Crystal record: Ir2Co8CuNi (C2)

This crystal was derived from IrCo4Ni (C2; itself made from Co by substitution) by replacing 50% of the Ni by Pt in an ordered pattern, then replacing Pt by Cu.

VASP relaxed the cell in PBEsol, with PBE PAW potentials (Co, Ni, Cu, Ir), a 500 eV cutoff, Gaussian smearing of 0.1 eV. A copy was also relaxed with the machine-learned potential PET-OMat-S.

Computing times, on virtual CPUs of a shared Intel Xeon server
Method | k-points | One run
PBEsol (VASP) | 7×6×6 | not given
PET-OMat-S | n/a | under 1 s on 1 CPU
PBEsol+DMFT (w2dynamics) | 8×6×6 | 20 min on 16 CPUs
One run is the wall time to compute the 12-atom cell from scratch, at fixed geometry with those k-points, plus any analysis of its bands, orbitals and charges, which differs between methods. DMFT's k-points and times are for primitive cells, which can have fewer atoms, and one run covers its bands and all the iterations of its loop.

The density of states is a broadened average over interpolated bands, and can be 20% or more from the value at the Fermi level itself. The spins were started parallel, and another order may lie lower.

The crystal is monoclinic (C2). Its primitive cell in fractional coordinates:
a, b, c = 4.344, 5.625, 5.625 Å; α, β, γ = 84.05°, 97.66°, 97.66°
Co 0.5 0.1684 0.8316
Co 0 0.6647 0.3353
Co 0.7555 0.5779 0.9204
Co 0.2445 0.0796 0.4221
Co 0.7523 0.2552 0.2488
Co 0.2477 0.7512 0.7448
Co 0.7495 0.9193 0.5841
Co 0.2505 0.4159 0.0807
Cu 0.5 0.8334 0.1666
Ni 0 0.3343 0.6657
Ir 0 0.002 0.998
Ir 0.5 0.4981 0.5019

At 0 K, PET-OMat-S finds no imaginary vibration in a supercell of 24 atoms. In PBEsol it is unstable against its elements.

Property | PBEsol | PET-OMat-S
Formation energy (eV/atom) | 0.066 | 0.054
Spin moment per atom (μB) | 1.20 | n/a
Volume per atom (Å³) | 11.21 | 11.67
Bulk modulus (GPa) | n/a | 163
Density of states within 0.4 eV of E_F (states/eV per atom) | 1.30 | n/a

It has no band gap in PBEsol, and the states at the Fermi level are mainly Co d. Dynamical mean-field theory (PBEsol+DMFT in w2dynamics; U = 7.3 eV and J = 0.88 eV on Co d; U = 9.4 eV and J = 0.98 eV on Cu d; U = 8.5 eV and J = 0.93 eV on Ni d) describes the paramagnet at 600 K. Such results depend on U and J. The paramagnet is a Fermi liquid. It has a mass enhancement of 2.0 and unscreened d moments of up to 0.8 μB.